Relaxed structures: MgCdHg2Se4

In MgCdHg2Se4, one Cd atom in 4 was replaced by Cu, Ga or Ag. All runs used one cell of 32 atoms, in which the atoms and the lattice relaxed.

Cu substituting for Cd in MgCdHg2Se4 (I-42m), 1 in 4, relaxed in r2SCAN:
{"group": "I-4m2", "cell": {"a": 8.564, "c": 24.344}, "sites": [["Cd", "2a", 0, 0, 0], ["Cd", "2c", 0, 0.5, 0.25], ["Cd", "2d", 0, 0.5, 0.75], ["Cu", "2b", 0, 0, 0.5], ["Hg", "16j", 0.2406, 0.2472, 0.6226], ["Mg", "4e", 0, 0, 0.2475], ["Mg", "4f", 0, 0.5, 0.5003], ["Se", "8i", 0, 0.2369, 0.5544], ["Se", "8i", 0, 0.2424, 0.3101], ["Se", "8i", 0, 0.2474, 0.8128], ["Se", "8i", 0, 0.2559, 0.0609]]}

Cu substituting for Cd in MgCdHg2Se4 (I-42m), 1 in 4, relaxed in PBEsol:
{"group": "I-4m2", "cell": {"a": 8.51, "c": 24.158}, "sites": [["Cd", "2a", 0, 0, 0], ["Cd", "2c", 0, 0.5, 0.25], ["Cd", "2d", 0, 0.5, 0.75], ["Cu", "2b", 0, 0, 0.5], ["Hg", "16j", 0.2408, 0.2472, 0.6225], ["Mg", "4e", 0, 0, 0.2475], ["Mg", "4f", 0, 0.5, 0.5009], ["Se", "8i", 0, 0.2344, 0.5545], ["Se", "8i", 0, 0.2438, 0.3105], ["Se", "8i", 0, 0.2489, 0.8132], ["Se", "8i", 0, 0.2549, 0.0611]]}

Ga substituting for Cd in MgCdHg2Se4 (I-42m), 1 in 4, relaxed in r2SCAN:
{"group": "I-4m2", "cell": {"a": 8.647, "c": 24.355}, "sites": [["Cd", "2a", 0, 0, 0], ["Cd", "2c", 0, 0.5, 0.25], ["Cd", "2d", 0, 0.5, 0.75], ["Ga", "2b", 0, 0, 0.5], ["Hg", "16j", 0.2444, 0.2514, 0.3751], ["Mg", "4e", 0, 0, 0.246], ["Mg", "4f", 0, 0.5, 0.0003], ["Se", "8i", 0, 0.2375, 0.5561], ["Se", "8i", 0, 0.2411, 0.3086], ["Se", "8i", 0, 0.2489, 0.813], ["Se", "8i", 0, 0.2563, 0.0595]]}

Ga substituting for Cd in MgCdHg2Se4 (I-42m), 1 in 4, relaxed in PBEsol:
{"group": "I-4m2", "cell": {"a": 8.6, "c": 24.142}, "sites": [["Cd", "2a", 0, 0, 0], ["Cd", "2c", 0, 0.5, 0.25], ["Cd", "2d", 0, 0.5, 0.75], ["Ga", "2b", 0, 0, 0.5], ["Hg", "16j", 0.2446, 0.2512, 0.3752], ["Mg", "4e", 0, 0, 0.2459], ["Mg", "4f", 0, 0.5, 0.0002], ["Se", "8i", 0, 0.2376, 0.557], ["Se", "8i", 0, 0.2425, 0.309], ["Se", "8i", 0, 0.2505, 0.8134], ["Se", "8i", 0, 0.2549, 0.0599]]}

Ag substituting for Cd in MgCdHg2Se4 (I-42m), 1 in 4, relaxed in r2SCAN:
{"group": "I-4m2", "cell": {"a": 8.602, "c": 24.518}, "sites": [["Ag", "2b", 0, 0, 0.5], ["Cd", "2a", 0, 0, 0], ["Cd", "2c", 0, 0.5, 0.25], ["Cd", "2d", 0, 0.5, 0.75], ["Hg", "16j", 0.2454, 0.2515, 0.6242], ["Mg", "4e", 0, 0, 0.2509], ["Mg", "4f", 0, 0.5, 0.0003], ["Se", "8i", 0, 0.2438, 0.8101], ["Se", "8i", 0, 0.2455, 0.3111], ["Se", "8i", 0, 0.2529, 0.5596], ["Se", "8i", 0, 0.2549, 0.061]]}

Ag substituting for Cd in MgCdHg2Se4 (I-42m), 1 in 4, relaxed in PBEsol:
{"group": "I-4m2", "cell": {"a": 8.544, "c": 24.342}, "sites": [["Ag", "2b", 0, 0, 0.5], ["Cd", "2a", 0, 0, 0], ["Cd", "2c", 0, 0.5, 0.25], ["Cd", "2d", 0, 0.5, 0.75], ["Hg", "16j", 0.2455, 0.2514, 0.6242], ["Mg", "4e", 0, 0, 0.2509], ["Mg", "4f", 0, 0.5, 0.5002], ["Se", "8i", 0, 0.2453, 0.8106], ["Se", "8i", 0, 0.2469, 0.3115], ["Se", "8i", 0, 0.2496, 0.5596], ["Se", "8i", 0, 0.2538, 0.0612]]}
